Relaxed structures: MgSn2O3

In MgSn2O3, a fraction x of the Sn atoms was replaced by Ge. Every composition used one cell of 12 atoms with 4 of these sites, and the atoms and the lattice relaxed.

MgSn2O3 (C2/m), relaxed in r2SCAN (VASP):
{"group": "C2/m", "cell": {"a": 9.918, "b": 5.412, "c": 8.24, "beta": 111.78}, "sites": [["Mg", "4i", 0.124, 0.5, 0.1663], ["O", "4g", 0, 0.2456, 0], ["O", "8j", 0.1367, 0.2461, 0.3488], ["Sn", "4i", 0.0382, 0, 0.8123], ["Sn", "4i", 0.1733, 0.5, 0.5717]]}

MgSn2O3 (C2/m), relaxed in PBEsol (GPAW):
{"group": "C2/m", "cell": {"a": 9.798, "b": 5.409, "c": 8.144, "beta": 110.69}, "sites": [["Mg", "4i", 0.1266, 0.5, 0.1655], ["O", "4g", 0, 0.2447, 0], ["O", "8j", 0.1365, 0.245, 0.3501], ["Sn", "4i", 0.0381, 0, 0.8095], ["Sn", "4i", 0.1727, 0.5, 0.5742]]}

MgSn2O3 (C2/m), relaxed in LDA (VASP):
{"group": "C2/m", "cell": {"a": 9.673, "b": 5.367, "c": 8.01, "beta": 110.11}, "sites": [["Mg", "4i", 0.1245, 0.5, 0.1657], ["O", "4g", 0, 0.2456, 0], ["O", "8j", 0.1356, 0.2452, 0.351], ["Sn", "4i", 0.0401, 0, 0.8077], ["Sn", "4i", 0.1727, 0.5, 0.5775]]}

Mg2Sn3GeO6 (Cm), unstable to distortion according to a learned potential, relaxed in r2SCAN (VASP):
{"group": "Cm", "cell": {"a": 9.707, "b": 5.343, "c": 8.258, "beta": 112.73}, "sites": [["Ge", "2a", 0.3184, 0, 0.4447], ["Mg", "2a", 0.1352, 0.5, 0.1688], ["Mg", "2a", 0.3739, 0, 0.8331], ["O", "4b", 0.0031, 0.2454, 0.9994], ["O", "4b", 0.1391, 0.2414, 0.35], ["O", "4b", 0.3611, 0.2486, 0.647], ["Sn", "2a", 0.0408, 0, 0.8111], ["Sn", "2a", 0.1646, 0.5, 0.5672], ["Sn", "2a", 0.4605, 0.5, 0.1825]]}

Mg2Sn3GeO6 (Cm), unstable to distortion according to a learned potential, relaxed in PBEsol (GPAW):
{"group": "Cm", "cell": {"a": 9.624, "b": 5.346, "c": 8.2, "beta": 111.88}, "sites": [["Ge", "2a", 0.3191, 0, 0.443], ["Mg", "2a", 0.1373, 0.5, 0.1679], ["Mg", "2a", 0.3718, 0, 0.8339], ["O", "4b", 0.0033, 0.2447, 0.9995], ["O", "4b", 0.1391, 0.2409, 0.3505], ["O", "4b", 0.3609, 0.2503, 0.6466], ["Sn", "2a", 0.0399, 0, 0.8088], ["Sn", "2a", 0.1638, 0.5, 0.5686], ["Sn", "2a", 0.4614, 0.5, 0.1845]]}

MgSnGeO3 (Cm), unstable to distortion according to a learned potential, relaxed in PBEsol (GPAW):
{"group": "Cm", "cell": {"a": 9.462, "b": 5.298, "c": 8.025, "beta": 110.84}, "sites": [["Ge", "2a", 0.1781, 0.5, 0.5587], ["Ge", "2a", 0.4728, 0.5, 0.1887], ["Mg", "2a", 0.1316, 0.5, 0.1665], ["Mg", "2a", 0.3606, 0, 0.8371], ["O", "4b", 0.1356, 0.244, 0.3507], ["O", "4b", 0.3593, 0.2588, 0.6496], ["O", "4b", 0.4967, 0.26, 0.0057], ["Sn", "2a", 0.0378, 0, 0.8112], ["Sn", "2a", 0.336, 0, 0.4256]]}

MgSnGeO3 (Cm), unstable to distortion according to a learned potential, relaxed in LDA (VASP):
{"group": "Cm", "cell": {"a": 9.349, "b": 5.259, "c": 7.889, "beta": 110.14}, "sites": [["Ge", "2a", 0.1779, 0.5, 0.5622], ["Ge", "2a", 0.4709, 0.5, 0.1907], ["Mg", "2a", 0.1294, 0.5, 0.1667], ["Mg", "2a", 0.3635, 0, 0.8372], ["O", "4b", 0.1347, 0.2442, 0.3517], ["O", "4b", 0.3597, 0.2585, 0.6487], ["O", "4b", 0.4969, 0.2591, 0.0057], ["Sn", "2a", 0.0399, 0, 0.8088], ["Sn", "2a", 0.3359, 0, 0.4221]]}

Mg2SnGe3O6 (Cm), unstable to distortion according to a learned potential, relaxed in PBEsol (GPAW):
{"group": "Cm", "cell": {"a": 9.22, "b": 5.25, "c": 7.901, "beta": 110.63}, "sites": [["Ge", "2a", 0.0275, 0, 0.8098], ["Ge", "2a", 0.3208, 0, 0.4379], ["Ge", "2a", 0.4742, 0.5, 0.1828], ["Mg", "2a", 0.149, 0.5, 0.1635], ["Mg", "2a", 0.3623, 0, 0.8387], ["O", "4b", 0.0039, 0.2355, 0.9996], ["O", "4b", 0.1358, 0.2363, 0.3458], ["O", "4b", 0.3642, 0.2558, 0.6509], ["Sn", "2a", 0.1584, 0.5, 0.5746]]}

MgGe2O3 (C2/m), unstable to distortion according to a learned potential, relaxed in PBEsol (GPAW):
{"group": "C2/m", "cell": {"a": 9.017, "b": 5.19, "c": 7.926, "beta": 111.37}, "sites": [["Ge", "4i", 0.028, 0, 0.8152], ["Ge", "4i", 0.1688, 0.5, 0.5569], ["Mg", "4i", 0.149, 0.5, 0.164], ["O", "4g", 0, 0.236, 0], ["O", "8j", 0.1374, 0.2405, 0.3492]]}

MgGe2O3 (C2/m), unstable to distortion according to a learned potential, relaxed in LDA (VASP):
{"group": "C2/m", "cell": {"a": 8.915, "b": 5.153, "c": 7.807, "beta": 110.74}, "sites": [["Ge", "4i", 0.03, 0, 0.8132], ["Ge", "4i", 0.1683, 0.5, 0.5598], ["Mg", "4i", 0.1463, 0.5, 0.1639], ["O", "4g", 0, 0.2368, 0], ["O", "8j", 0.1368, 0.2408, 0.35]]}
